Relaxed structures: MgGeO3

Superlattices of MgGeO3 and MgSnO3 were built with (001) interfaces. Each has n planes of Ge and then n of Sn, and n was varied. Each stands free: its atoms and lattice relaxed, so the two kinds of layer share one in-plane lattice. The two pure crystals are given unstrained, in the same structure.

MgGeO3 (Cmcm), relaxed in LDA (GPAW):
{"group": "Cmcm", "cell": {"a": 2.795, "b": 9.271, "c": 6.886}, "sites": [["Ge", "4a", 0, 0, 0], ["Mg", "4c", 0, 0.2593, 0.75], ["O", "4c", 0, 0.0843, 0.25], ["O", "8f", 0, 0.3675, 0.0601]]}

MgGeO3 (Cmcm), relaxed in MS0 (VASP):
{"group": "Cmcm", "cell": {"a": 2.806, "b": 9.358, "c": 6.911}, "sites": [["Ge", "4a", 0, 0, 0], ["Mg", "4c", 0, 0.2602, 0.75], ["O", "4c", 0, 0.0838, 0.25], ["O", "8f", 0, 0.369, 0.06]]}

Mg2SnGeO6 (C2/m), 1 + 1 superlattice, unstable to distortion according to a learned potential, relaxed in r2SCAN (VASP):
{"group": "C2/m", "cell": {"a": 9.556, "b": 2.908, "c": 7.209, "beta": 94.12}, "sites": [["Ge", "2c", 0, 0, 0.5], ["Mg", "4i", 0.2395, 0.5, 0.7275], ["O", "4i", 0.0894, 0, 0.7423], ["O", "4i", 0.1281, 0.5, 0.4512], ["O", "4i", 0.1411, 0.5, 0.0849], ["Sn", "2a", 0, 0, 0]]}

Mg2SnGeO6 (C2/m), 1 + 1 superlattice, unstable to distortion according to a learned potential, relaxed in PBEsol (VASP):
{"group": "C2/m", "cell": {"a": 9.582, "b": 2.916, "c": 7.208, "beta": 93.92}, "sites": [["Ge", "2c", 0, 0, 0.5], ["Mg", "4i", 0.2394, 0.5, 0.7285], ["O", "4i", 0.0897, 0, 0.7421], ["O", "4i", 0.1286, 0.5, 0.4505], ["O", "4i", 0.1419, 0.5, 0.0828], ["Sn", "2a", 0, 0, 0]]}

Mg2SnGeO6 (C2/m), 1 + 1 superlattice, unstable to distortion according to a learned potential, relaxed in LDA (GPAW):
{"group": "C2/m", "cell": {"a": 9.464, "b": 2.883, "c": 7.135, "beta": 93.72}, "sites": [["Ge", "2c", 0, 0, 0.5], ["Mg", "4i", 0.2403, 0.5, 0.7293], ["O", "4i", 0.0899, 0, 0.743], ["O", "4i", 0.1293, 0.5, 0.4499], ["O", "4i", 0.1415, 0.5, 0.0825], ["Sn", "2a", 0, 0, 0]]}

Mg2SnGeO6 (C2/m), 1 + 1 superlattice, unstable to distortion according to a learned potential, relaxed in MS0 (VASP):
{"group": "C2/m", "cell": {"a": 9.578, "b": 2.909, "c": 7.202, "beta": 94.36}, "sites": [["Ge", "2c", 0, 0, 0.5], ["Mg", "4i", 0.2387, 0.5, 0.7271], ["O", "4i", 0.089, 0, 0.7423], ["O", "4i", 0.1282, 0.5, 0.4522], ["O", "4i", 0.1413, 0.5, 0.0855], ["Sn", "2a", 0, 0, 0]]}

Mg2SnGeO6 (Amm2), 2 + 2 superlattice, unstable to distortion according to a learned potential, relaxed in PBEsol (VASP):
{"group": "Amm2", "cell": {"a": 14.367, "b": 2.916, "c": 9.572}, "sites": [["Ge", "4c", 0.12, 0, 0.0102], ["Mg", "2a", 0, 0, 0.2766], ["Mg", "2b", 0.5, 0, 0.2431], ["Mg", "4c", 0.2335, 0, 0.7406], ["O", "2a", 0, 0, 0.9287], ["O", "2b", 0.5, 0, 0.8909], ["O", "4c", 0.0926, 0, 0.6412], ["O", "4c", 0.1457, 0, 0.3797], ["O", "4c", 0.2397, 0, 0.0903], ["O", "4c", 0.3302, 0, 0.3502], ["O", "4c", 0.4078, 0, 0.6287], ["Sn", "4c", 0.3697, 0, 0.9894]]}

MgSnO3 (Cmcm), unstable to distortion according to a learned potential, relaxed in LDA (GPAW):
{"group": "Cmcm", "cell": {"a": 2.968, "b": 9.665, "c": 7.287}, "sites": [["Mg", "4c", 0, 0.2585, 0.75], ["O", "4c", 0, 0.098, 0.25], ["O", "8f", 0, 0.3625, 0.0684], ["Sn", "4a", 0, 0, 0]]}

MgSnO3 (Cmcm), unstable to distortion according to a learned potential, relaxed in MS0 (VASP):
{"group": "Cmcm", "cell": {"a": 2.997, "b": 9.791, "c": 7.393}, "sites": [["Mg", "4c", 0, 0.2594, 0.75], ["O", "4c", 0, 0.0985, 0.25], ["O", "8f", 0, 0.3634, 0.0691], ["Sn", "4a", 0, 0, 0]]}
